Relaxed structures: NbSnO4

In NbSnO4 at 3 GPa, every Nb atom was replaced by V or Ta. Each began in the structure of NbSnO4, and the atoms and the lattice relaxed at 3 GPa within its symmetry.

NbSnO4 (Cmmm), at 3 GPa, relaxed in PBEsol (GPAW):
{"group": "Cmmm", "cell": {"a": 6.742, "b": 6.859, "c": 3.074}, "sites": [["Nb", "2c", 0, 0.5, 0.5], ["O", "4h", 0.2057, 0, 0.5], ["O", "4i", 0, 0.3, 0], ["Sn", "2a", 0, 0, 0]]}

VSnO4 (Cmmm), at 3 GPa, spin-polarized, relaxed in PBEsol (GPAW):
{"group": "Cmmm", "cell": {"a": 6.468, "b": 6.496, "c": 3.091}, "sites": [["O", "4h", 0.2078, 0, 0.5], ["O", "4i", 0, 0.3151, 0], ["Sn", "2a", 0, 0, 0], ["V", "2c", 0, 0.5, 0.5]]}

TaSnO4 (Cmmm), at 3 GPa, relaxed in PBEsol (GPAW):
{"group": "Cmmm", "cell": {"a": 6.764, "b": 6.884, "c": 3.093}, "sites": [["O", "4h", 0.2063, 0, 0.5], ["O", "4i", 0, 0.3023, 0], ["Sn", "2a", 0, 0, 0], ["Ta", "2c", 0, 0.5, 0.5]]}
